Computed properties of HfNbO4 (P-4m2)

This crystal was modelled from HfTiO4 (P-4m2; itself made from HfO2 by substitution) by replacing Ti by Nb.

The geometry is from PBE (VASP, 520 eV cutoff) under symmetry constraints. Values from the machine-learned potential PET-OMat-S and BLYP (Quantum ESPRESSO) follow a separate relaxation.

Computing times, on virtual CPUs of a shared server
Method | k-points | One run
PBE (VASP) | 10×10×7 | not given
BLYP (Quantum ESPRESSO) | 10×10×7 | 82 s on 2 CPUs
LAK (VASP) | 10×10×7 | not given
PET-OMat-S | n/a | under 1 s on 1 CPU
One run is the wall time to compute the 6-atom cell from scratch, at fixed geometry with those k-points, plus any analysis of its bands, orbitals and charges, which differs between methods.

The density of states is a broadened average over interpolated bands, and can be 20% or more from the value at the Fermi level itself.

Method | Formation energy (eV/atom) | Volume per atom (Å³) | Bulk modulus (GPa) | Density of states at E_F (states/eV per atom)
PBE | −2.911 | 10.98 | n/a | 0.66
PET-OMat-S | n/a | 11.12 | 160 | n/a
BLYP | −2.997 | 11.50 | n/a | 0.69

It has no band gap in PBE, and the states at the Fermi level are mainly Nb d.

At 0 K, PET-OMat-S finds it unstable, with imaginary vibration in a supercell of 48 atoms (down to 78i cm⁻¹).

data_HfNbO4
_symmetry_space_group_name_H-M 'P-4m2'
_symmetry_Int_Tables_number 115
_cell_length_a 3.578
_cell_length_b 3.578
_cell_length_c 5.147
_cell_angle_alpha 90
_cell_angle_beta 90
_cell_angle_gamma 90
loop_
_atom_site_label
_atom_site_fract_x
_atom_site_fract_y
_atom_site_fract_z
O1 0.5 0 0.3088
O2 0 0.5 0.1986
Nb1 0.5 0.5 0.5
Hf1 0 0 0